Computed properties of SnCuP (P-62m)

SnCuP was derived from MgCuP (P-62m) by replacing Mg by Sn.

Method
Structure relaxed by r2SCAN in our DFT code. Relaxed separately: the hybrid HSE06 (our DFT code) and PBEsol (our DFT code).

Computing times, on virtual CPUs of a shared Intel Xeon server
Method | k-points | One run
r2SCAN (our DFT code) | 6×6×8 | 4.3 min on 1 CPU
r2SCAN (VASP) | 6×6×8 | not given
PBEsol (our DFT code) | 6×6×8 | 2.5 min on 1 CPU
r2SCAN+rVV10 (VASP) | 6×6×8 | not given
TM (VASP) | 6×6×8 | not given
HSE06 (our DFT code) | 6×6×8 | 3.3 min on 8 CPUs
One run is the wall time to compute the 9-atom cell from scratch, at fixed geometry with those k-points, plus any analysis of its bands, orbitals and charges, which differs between methods.

A machine-learned potential finds that this structure, once disturbed, distorts and gains at least 131 meV per atom. The formation energy's elemental references include orthorhombic P. HSE06 tends to make a metal's bands too wide and its moments too large, so a GGA is often nearer to measurement. The density of states is a broadened average over interpolated bands, and can be 20% or more from the value at the Fermi level itself.

Structure
The crystal is hexagonal (P-62m). Its primitive cell in JSON:
{"lattice_angstrom": [[6.5221, 0.0, 0.0], [-3.2611, 5.6483, 0.0], [0.0, 0.0, 4.3818]], "species": ["Sn", "Sn", "Sn", "P", "P", "P", "Cu", "Cu", "Cu"], "fractional": [[0.4138, 0.0, 0.0], [0.5862, 0.5862, 0.0], [0.0, 0.4138, 0.0], [0.0, 0.0, 0.0], [0.3333, 0.6667, 0.5], [0.6667, 0.3333, 0.5], [0.7577, 0.0, 0.5], [0.2423, 0.2423, 0.5], [0.0, 0.7577, 0.5]]}

Stability
At 0 K, PBEsol finds it unstable, with imaginary vibration at the zone centre (down to 106i cm⁻¹). In r2SCAN it is unstable against its elements.

Properties
Property | Method and value
Formation energy (eV/atom) | r2SCAN gives 0.241, HSE06 gives 0.163, PBEsol gives 0.117
Volume per atom (Å³) | r2SCAN gives 17.94, HSE06 gives 18.12, PBEsol gives 17.32
Density of states at E_F (states/eV per atom) | r2SCAN gives 0.18, HSE06 gives 0.11, PBEsol gives 0.21
Highest phonon at Γ (cm⁻¹) | PBEsol gives 226

It has no band gap in r2SCAN. It has none in HSE06 either.